Relaxed structures: Ba2CaMoO6

In Ba2CaMoO6, every Ba atom was replaced by Sr or Pb. Each began in the structure of Ba2CaMoO6, and the atoms and the lattice relaxed within its symmetry.

Ba2CaMoO6 (C2/m), relaxed in HSE06 (our DFT code):
{"group": "C2/m", "cell": {"a": 10.239, "b": 5.909, "c": 5.942, "beta": 125.33}, "sites": [["Ba", "4i", 0.2496, 0, 0.748], ["Ca", "2a", 0, 0, 0], ["Mo", "2d", 0, 0.5, 0.5], ["O", "4i", 0.2265, 0.5, 0.7681], ["O", "8j", 0.0216, 0.2719, 0.2958]]}

Ba2CaMoO6 (C2/m), relaxed in N12 (VASP):
{"group": "C2/m", "cell": {"a": 10.182, "b": 5.876, "c": 5.919, "beta": 125.34}, "sites": [["Ba", "4i", 0.2496, 0, 0.7475], ["Ca", "2a", 0, 0, 0], ["Mo", "2d", 0, 0.5, 0.5], ["O", "4i", 0.2277, 0.5, 0.7748], ["O", "8j", 0.0247, 0.2704, 0.2978]]}

Ba2CaMoO6 (C2/m), relaxed in HISS (our DFT code):
{"group": "C2/m", "cell": {"a": 10.205, "b": 5.888, "c": 5.915, "beta": 125.34}, "sites": [["Ba", "4i", 0.2497, 0, 0.7489], ["Ca", "2a", 0, 0, 0], ["Mo", "2d", 0, 0.5, 0.5], ["O", "4i", 0.2264, 0.5, 0.7612], ["O", "8j", 0.0179, 0.2725, 0.2921]]}

Sr2CaMoO6 (C2/m), unstable to distortion according to a learned potential, relaxed in PBEsol (our DFT code):
{"group": "C2/m", "cell": {"a": 9.882, "b": 5.747, "c": 5.821, "beta": 124.61}, "sites": [["Ca", "2a", 0, 0, 0], ["Mo", "2d", 0, 0.5, 0.5], ["O", "4i", 0.2246, 0.5, 0.8172], ["O", "8j", 0.0529, 0.266, 0.3273], ["Sr", "4i", 0.2471, 0, 0.7321]]}

Sr2CaMoO6 (C2/m), unstable to distortion according to a learned potential, relaxed in r2SCAN (our DFT code):
{"group": "C2/m", "cell": {"a": 9.947, "b": 5.777, "c": 5.852, "beta": 124.75}, "sites": [["Ca", "2a", 0, 0, 0], ["Mo", "2d", 0, 0.5, 0.5], ["O", "4i", 0.2245, 0.5, 0.8138], ["O", "8j", 0.0505, 0.2669, 0.3254], ["Sr", "4i", 0.2472, 0, 0.734]]}

Sr2CaMoO6 (C2/m), unstable to distortion according to a learned potential, relaxed in HISS (our DFT code):
{"group": "C2/m", "cell": {"a": 9.896, "b": 5.749, "c": 5.815, "beta": 124.69}, "sites": [["Ca", "2a", 0, 0, 0], ["Mo", "2d", 0, 0.5, 0.5], ["O", "4i", 0.2226, 0.5, 0.8108], ["O", "8j", 0.0498, 0.2686, 0.3265], ["Sr", "4i", 0.247, 0, 0.7337]]}

Pb2CaMoO6 (C2/m), unstable to distortion according to a learned potential, relaxed in PBEsol (our DFT code):
{"group": "C2/m", "cell": {"a": 9.841, "b": 5.753, "c": 5.955, "beta": 124.33}, "sites": [["Ca", "2a", 0, 0, 0], ["Mo", "2d", 0, 0.5, 0.5], ["O", "4i", 0.2195, 0.5, 0.8079], ["O", "8j", 0.059, 0.2626, 0.336], ["Pb", "4i", 0.245, 0, 0.7149]]}

Pb2CaMoO6 (C2/m), unstable to distortion according to a learned potential, relaxed in r2SCAN (our DFT code):
{"group": "C2/m", "cell": {"a": 9.873, "b": 5.776, "c": 6.007, "beta": 124.28}, "sites": [["Ca", "2a", 0, 0, 0], ["Mo", "2d", 0, 0.5, 0.5], ["O", "4i", 0.2185, 0.5, 0.8027], ["O", "8j", 0.0588, 0.2627, 0.3369], ["Pb", "4i", 0.2442, 0, 0.7112]]}

Pb2CaMoO6 (C2/m), unstable to distortion according to a learned potential, relaxed in N12 (VASP):
{"group": "C2/m", "cell": {"a": 9.828, "b": 5.764, "c": 5.938, "beta": 124.27}, "sites": [["Ca", "2a", 0, 0, 0], ["Mo", "2d", 0, 0.5, 0.5], ["O", "4i", 0.2192, 0.5, 0.8046], ["O", "8j", 0.0578, 0.2637, 0.3346], ["Pb", "4i", 0.2446, 0, 0.7137]]}

Pb2CaMoO6 (C2/m), unstable to distortion according to a learned potential, relaxed in HISS (our DFT code):
{"group": "C2/m", "cell": {"a": 9.782, "b": 5.733, "c": 6.022, "beta": 123.93}, "sites": [["Ca", "2a", 0, 0, 0], ["Mo", "2d", 0, 0.5, 0.5], ["O", "4i", 0.2154, 0.5, 0.7931], ["O", "8j", 0.0594, 0.263, 0.3395], ["Pb", "4i", 0.2419, 0, 0.7039]]}

Pb2CaMoO6 (C2/m), held on the lattice of Ba2CaMoO6, relaxed in HSE06 (our DFT code):
{"group": "C2/m", "cell": {"a": 10.239, "b": 5.91, "c": 5.942, "beta": 125.33}, "sites": [["Ca", "2a", 0, 0, 0], ["Mo", "2d", 0, 0.5, 0.5], ["O", "4i", 0.2152, 0.5, 0.8059], ["O", "8j", 0.0558, 0.2686, 0.3346], ["Pb", "4i", 0.2486, 0, 0.7127]]}

Pb2CaMoO6 (C2/m), held on the lattice of Ba2CaMoO6, relaxed in PBEsol (our DFT code):
{"group": "C2/m", "cell": {"a": 10.183, "b": 5.875, "c": 5.928, "beta": 125.35}, "sites": [["Ca", "2a", 0, 0, 0], ["Mo", "2d", 0, 0.5, 0.5], ["O", "4i", 0.2184, 0.5, 0.8132], ["O", "8j", 0.0569, 0.2669, 0.3344], ["Pb", "4i", 0.2491, 0, 0.7168]]}

Pb2CaMoO6 (C2/m), held on the lattice of Ba2CaMoO6, relaxed in r2SCAN (our DFT code):
{"group": "C2/m", "cell": {"a": 10.265, "b": 5.922, "c": 5.954, "beta": 125.35}, "sites": [["Ca", "2a", 0, 0, 0], ["Mo", "2d", 0, 0.5, 0.5], ["O", "4i", 0.2172, 0.5, 0.8095], ["O", "8j", 0.056, 0.2678, 0.3341], ["Pb", "4i", 0.2487, 0, 0.7151]]}

Pb2CaMoO6 (C2/m), held on the lattice of Ba2CaMoO6, relaxed in HISS (our DFT code):
{"group": "C2/m", "cell": {"a": 10.205, "b": 5.888, "c": 5.915, "beta": 125.34}, "sites": [["Ca", "2a", 0, 0, 0], ["Mo", "2d", 0, 0.5, 0.5], ["O", "4i", 0.2148, 0.5, 0.8045], ["O", "8j", 0.0558, 0.2692, 0.3352], ["Pb", "4i", 0.2483, 0, 0.7131]]}
